Tetragonal V4Pd from first principles

V4Pd was built from Ti4Pd (I4/mmm) by replacing Ti by V.

Our DFT code relaxed the cell in r2SCAN, with our DFT code's soft PAW datasets, plane waves to 500 eV, Gaussian smearing of 0.1 eV. That geometry also served for RPA@r2SCAN (VASP). A copy was also relaxed with PBEsol (our DFT code) and the machine-learned potential PET-MAD-S 1.6.

Computing times, on virtual CPUs of a shared AMD EPYC server
Method | k-points | One run
r2SCAN (our DFT code) | 12×12×12 | 44 s on 1 CPU
PBEsol (our DFT code) | 12×12×12 | 32 s on 1 CPU
revTPSS (VASP) | 12×12×12 | not given
OFR2 (VASP) | 12×12×12 | not given
RPA@r2SCAN (VASP) | n/a | not given
PET-MAD-S 1.6 | n/a | under 1 s on 1 CPU
One run is the wall time to compute the 5-atom cell from scratch, at fixed geometry with those k-points, plus any analysis of its bands, orbitals and charges, which differs between methods. The RPA's time for a cell covers about twenty starts of its program, on the primitive cell and several k-meshes, which count as one run.

The RPA's numerical error is about 5 meV per atom in a crystal with a clear gap and 15 in one without, or at times three times that, so it doesn't resolve smaller differences. The density of states is a broadened average over interpolated bands, and can be 20% or more from the value at the Fermi level itself.

Property | r2SCAN | PBEsol | RPA@r2SCAN | PET-MAD-S 1.6
Formation energy (eV/atom) | −0.095 | −0.094 | −0.117 | −0.111
Volume per atom (Å³) | 13.57 | 13.30 | n/a | 13.61
Bulk modulus (GPa) | n/a | 205 | n/a | 162
Density of states at E_F (states/eV per atom) | 1.11 | 1.23 | n/a | n/a
Shear modulus (GPa) | n/a | 23 | n/a | 46
Highest phonon at Γ (cm⁻¹) | 312 | 310 | n/a | 294

It has no band gap in r2SCAN, and the states at the Fermi level are mainly V d.

At 0 K, r2SCAN finds no imaginary vibration at the zone centre.

The crystal is tetragonal (I4/mmm). Its primitive cell in JSON:
{"lattice_angstrom": [[0.0, -2.9969, 0.0], [-2.9969, 0.0, 0.0], [1.4985, -1.4985, -7.5564]], "species": ["V", "V", "V", "V", "Pd"], "fractional": [[0.2014, 0.7986, 0.5971], [0.7986, 0.2014, 0.4029], [0.3918, 0.6082, 0.2165], [0.6082, 0.3918, 0.7835], [0.0, 0.0, 0.0]]}